Relaxed structures: In3Se2S

In In3Se2S, one In atom in 18 (site 3 of 3) was replaced by Si, Ga or Ge. All runs used one cell of 36 atoms, in which the atoms and the lattice relaxed.

In3Se2S (C2/m), relaxed in r2SCAN+D3(BJ):
{"group": "C2/m", "cell": {"a": 11.63, "b": 4.046, "c": 14.117, "beta": 110.4}, "sites": [["In", "4i", 0.112, 0, 0.8136], ["In", "4i", 0.1124, 0, 0.1587], ["In", "4i", 0.1159, 0, 0.4899], ["S", "4i", 0.1586, 0.5, 0.3935], ["Se", "4i", 0.1587, 0.5, 0.7086], ["Se", "4i", 0.159, 0.5, 0.0535]]}

In3Se2S (C2/m), relaxed in rVV10:
{"group": "C2/m", "cell": {"a": 11.879, "b": 4.145, "c": 14.063, "beta": 110.42}, "sites": [["In", "4i", 0.1129, 0, 0.8162], ["In", "4i", 0.1137, 0, 0.1601], ["In", "4i", 0.1169, 0, 0.4914], ["S", "4i", 0.1569, 0.5, 0.3914], ["Se", "4i", 0.1564, 0.5, 0.7066], ["Se", "4i", 0.1567, 0.5, 0.0502]]}

In3Se2S (C2/m), relaxed in r2SCAN+rVV10:
{"group": "C2/m", "cell": {"a": 11.661, "b": 4.05, "c": 13.978, "beta": 110.46}, "sites": [["In", "4i", 0.1124, 0, 0.8149], ["In", "4i", 0.1127, 0, 0.1593], ["In", "4i", 0.1161, 0, 0.4905], ["S", "4i", 0.1582, 0.5, 0.3925], ["Se", "4i", 0.1582, 0.5, 0.7081], ["Se", "4i", 0.1583, 0.5, 0.0523]]}

Si substituting for In (site 3 of 3) in In3Se2S (C2/m), 1 in 18, relaxed in r2SCAN+D3(BJ):
36
Lattice="5.9207 -6.069 0.1369 -5.9207 -6.069 -0.1369 4.9201 0 -12.3022" pbc="T T T"
Se 6.36 -10.264 -11.558
Se 6.484 -6.069 -11.634
Se 6.36 -1.874 -11.558
Si -0.239 -6.069 -10.413
In 2.722 -8.101 -10.265
In 2.722 -4.037 -10.265
In 8.823 -6.069 -10.177
In 5.498 -8.028 -10.054
In 5.498 -4.11 -10.054
Se 1.799 -10.145 -8.775
Se 1.545 -6.069 -8.84
Se 1.799 -1.993 -8.775
S 4.826 -6.069 -7.551
S 4.875 -10.091 -7.513
S 4.875 -2.047 -7.513
In -2.03 -6.069 -6.352
In 1.044 -8.111 -6.151
In 3.87 -8.103 -6.191
In 1.044 -4.027 -6.151
In 3.87 -4.035 -6.191
In 6.975 -6.069 -6.061
S 0.061 -10.141 -4.857
S 0.069 -6.069 -4.858
S 0.061 -1.997 -4.857
Se 3.234 -10.108 -3.55
Se 3.234 -6.069 -3.529
Se 3.234 -2.03 -3.55
In -3.715 -6.069 -2.252
In -0.584 -8.097 -2.059
In 2.19 -8.083 -2.1
In 2.19 -4.055 -2.1
In -0.584 -4.042 -2.059
In 5.338 -6.069 -1.905
Se -1.64 -10.094 -0.56
Se -1.605 -6.069 -0.604
Se -1.64 -2.044 -0.56

Si substituting for In (site 3 of 3) in In3Se2S (C2/m), 1 in 18, relaxed in rVV10:
36
Lattice="6.0549 -6.2203 0.1547 -6.0549 -6.2203 -0.1547 4.9945 0 -12.2907" pbc="T T T"
Se 6.441 -10.514 -11.586
Se 6.592 -6.22 -11.623
Se 6.441 -1.927 -11.586
Si -0.275 -6.22 -10.447
In 2.762 -8.304 -10.344
In 2.762 -4.137 -10.344
In 9 -6.22 -10.165
In 5.591 -8.216 -9.959
In 5.591 -4.224 -9.959
Se 1.529 -6.22 -8.853
Se 1.852 -10.385 -8.74
Se 1.852 -2.056 -8.74
S 4.923 -10.335 -7.502
S 4.885 -6.22 -7.544
S 4.923 -2.106 -7.502
In -2.101 -6.22 -6.29
In 1.036 -8.314 -6.19
In 1.036 -4.126 -6.19
In 3.928 -8.305 -6.118
In 7.106 -6.22 -6.066
In 3.928 -4.135 -6.118
S 0.061 -10.396 -4.819
S 0.079 -6.22 -4.828
S 0.061 -2.045 -4.819
Se 3.255 -10.358 -3.558
Se 3.238 -6.22 -3.556
Se 3.255 -2.082 -3.558
In -3.791 -6.22 -2.178
In -0.593 -8.305 -2.142
In -0.593 -4.136 -2.142
In 2.237 -8.277 -2.02
In 5.471 -6.22 -2.025
In 2.237 -4.164 -2.02
Se -1.624 -10.352 -0.555
Se -1.574 -6.22 -0.587
Se -1.624 -2.088 -0.555

Ga substituting for In (site 3 of 3) in In3Se2S (C2/m), 1 in 18, relaxed in r2SCAN+D3(BJ):
36
Lattice="5.7775 -6.0425 0.0424 -5.7775 -6.0425 -0.0424 5.0159 0 -13.2643" pbc="T T T"
Se 6.516 -10.153 -12.482
Se 6.643 -6.043 -12.538
Se 6.516 -1.932 -12.482
Ga -0.162 -6.043 -11.239
In 5.543 -8.033 -11.135
In 5.543 -4.052 -11.135
In 2.787 -8.026 -10.802
In 8.742 -6.043 -10.816
In 2.787 -4.059 -10.802
Se 1.791 -10.1 -9.455
Se 1.593 -6.043 -9.463
Se 1.791 -1.985 -9.455
S 4.858 -6.043 -8.058
S 4.888 -10.057 -8.043
S 4.888 -2.028 -8.043
In 3.893 -8.058 -6.776
In -1.876 -6.043 -6.835
In 3.893 -4.027 -6.776
In 1.114 -8.062 -6.499
In 6.893 -6.043 -6.484
In 1.114 -4.023 -6.499
S 0.132 -10.082 -5.241
S 0.131 -6.043 -5.24
S 0.132 -2.003 -5.241
Se 3.286 -10.075 -3.843
Se 3.295 -6.043 -3.827
Se 3.286 -2.01 -3.843
In 2.213 -8.059 -2.464
In -3.568 -6.043 -2.496
In 2.213 -4.026 -2.464
In -0.52 -8.055 -2.092
In -0.52 -4.03 -2.092
In 5.25 -6.043 -2.008
Se -1.607 -10.05 -0.694
Se -1.583 -6.043 -0.707
Se -1.607 -2.035 -0.694

Ga substituting for In (site 3 of 3) in In3Se2S (C2/m), 1 in 18, relaxed in rVV10:
36
Lattice="5.9015 -6.1909 0.0698 -5.9015 -6.1909 -0.0698 5.0599 0 -13.1766" pbc="T T T"
Se 6.712 -6.191 -12.483
Se 6.591 -10.394 -12.438
Se 6.591 -1.988 -12.438
Ga -0.216 -6.191 -11.189
In 5.612 -8.231 -11.03
In 5.612 -4.151 -11.03
In 2.794 -8.225 -10.763
In 2.794 -4.157 -10.763
In 8.875 -6.191 -10.743
Se 1.793 -10.345 -9.363
Se 1.588 -6.191 -9.383
Se 1.793 -2.037 -9.363
S 4.942 -10.306 -8.007
S 4.914 -6.191 -8.023
S 4.942 -2.076 -8.007
In -1.944 -6.191 -6.783
In 3.948 -8.256 -6.705
In 3.948 -4.126 -6.705
In 1.102 -8.261 -6.483
In 1.102 -4.12 -6.483
In 7.005 -6.191 -6.439
S 0.118 -10.33 -5.186
S 0.121 -6.191 -5.184
S 0.118 -2.052 -5.186
Se 3.328 -10.321 -3.84
Se 3.333 -6.191 -3.829
Se 3.328 -2.06 -3.84
In -3.653 -6.191 -2.475
In 2.249 -8.256 -2.415
In 2.249 -4.126 -2.415
In -0.544 -8.253 -2.101
In -0.544 -4.129 -2.101
In 5.35 -6.191 -2.004
Se -1.632 -10.3 -0.658
Se -1.609 -6.191 -0.669
Se -1.632 -2.081 -0.658

Ge substituting for In (site 3 of 3) in In3Se2S (C2/m), 1 in 18, relaxed in r2SCAN+D3(BJ):
36
Lattice="5.8648 -6.0648 0.1062 -5.8648 -6.0648 -0.1062 4.9439 0 -12.7617" pbc="T T T"
Se 6.418 -6.065 -12.14
Se 6.457 -10.246 -11.962
Se 6.457 -1.884 -11.962
In 5.497 -8.083 -10.626
Ge -0.247 -6.065 -10.615
In 8.656 -6.065 -10.6
In 5.497 -4.046 -10.626
In 2.738 -8.101 -10.464
In 2.738 -4.028 -10.464
Se 1.724 -10.156 -9.115
Se 1.724 -1.973 -9.115
Se 1.761 -6.065 -9.013
S 4.898 -10.099 -7.777
S 4.855 -6.065 -7.765
S 4.898 -2.03 -7.777
In -1.965 -6.065 -6.627
In 3.895 -8.098 -6.476
In 3.895 -4.032 -6.476
In 1.082 -8.096 -6.326
In 1.082 -4.034 -6.326
In 6.946 -6.065 -6.246
S 0.09 -10.115 -5.052
S 0.088 -6.065 -5.065
S 0.09 -2.014 -5.052
Se 3.262 -10.105 -3.699
Se 3.278 -6.065 -3.652
Se 3.262 -2.025 -3.699
In -3.673 -6.065 -2.416
In 2.193 -8.09 -2.288
In 2.193 -4.04 -2.288
In -0.573 -8.083 -2.079
In -0.573 -4.047 -2.079
In 5.291 -6.065 -1.895
Se -1.636 -6.065 -0.687
Se -1.653 -10.08 -0.629
Se -1.653 -2.05 -0.629

Ge substituting for In (site 3 of 3) in In3Se2S (C2/m), 1 in 18, relaxed in rVV10:
36
Lattice="6.0336 -6.2266 0.1417 -6.0336 -6.2266 -0.1417 5.0036 0 -12.471" pbc="T T T"
Se 6.487 -6.227 -11.866
Se 6.531 -10.491 -11.756
Se 6.531 -1.963 -11.756
In 2.759 -8.32 -10.369
Ge -0.328 -6.227 -10.402
In 8.817 -6.227 -10.387
In 2.759 -4.134 -10.369
In 5.588 -8.302 -10.265
In 5.588 -4.151 -10.265
Se 1.771 -10.407 -8.87
Se 1.749 -6.227 -8.854
Se 1.771 -2.046 -8.87
S 4.949 -10.371 -7.619
S 4.896 -6.227 -7.617
S 4.949 -2.082 -7.619
In -2.075 -6.227 -6.425
In 1.06 -8.315 -6.248
In 3.951 -8.315 -6.249
In 1.06 -4.138 -6.248
In 3.951 -4.138 -6.249
In 7.091 -6.227 -6.134
S 0.076 -10.388 -4.903
S 0.082 -6.227 -4.915
S 0.076 -2.065 -4.903
Se 3.28 -10.369 -3.621
Se 3.281 -6.227 -3.597
Se 3.28 -2.084 -3.621
In -3.776 -6.227 -2.272
In -0.59 -8.306 -2.127
In 2.245 -8.298 -2.106
In 2.245 -4.155 -2.106
In -0.59 -4.147 -2.127
In 5.452 -6.227 -1.972
Se -1.622 -10.371 -0.577
Se -1.61 -6.227 -0.621
Se -1.622 -2.082 -0.577

Ge substituting for In (site 3 of 3) in In3Se2S (C2/m), 1 in 18, relaxed in r2SCAN+rVV10:
36
Lattice="5.8862 -6.0716 0.1177 -5.8862 -6.0716 -0.1177 4.934 0 -12.6037" pbc="T T T"
Se 6.415 -6.072 -11.991
Se 6.449 -10.251 -11.83
Se 6.449 -1.892 -11.83
In 5.491 -8.09 -10.466
Ge -0.274 -6.072 -10.491
In 8.666 -6.072 -10.472
In 5.491 -4.053 -10.466
In 2.727 -8.11 -10.37
In 2.727 -4.033 -10.37
Se 1.72 -10.162 -8.995
Se 1.72 -1.982 -8.995
Se 1.747 -6.072 -8.908
S 4.895 -10.113 -7.688
S 4.853 -6.072 -7.679
S 4.895 -2.031 -7.688
In -1.99 -6.072 -6.536
In 3.891 -8.109 -6.377
In 3.891 -4.035 -6.377
In 1.072 -8.105 -6.264
In 1.072 -4.038 -6.264
In 6.957 -6.072 -6.168
S 0.079 -10.127 -4.978
S 0.078 -6.072 -4.989
S 0.079 -2.016 -4.978
Se 3.257 -10.116 -3.656
Se 3.257 -2.027 -3.656
Se 3.271 -6.072 -3.614
In -3.691 -6.072 -2.367
In 2.195 -8.099 -2.23
In 2.195 -4.045 -2.23
In -0.576 -8.091 -2.078
In -0.576 -4.052 -2.078
In 5.309 -6.072 -1.891
Se -1.631 -6.072 -0.667
Se -1.648 -10.094 -0.614
Se -1.648 -2.049 -0.614
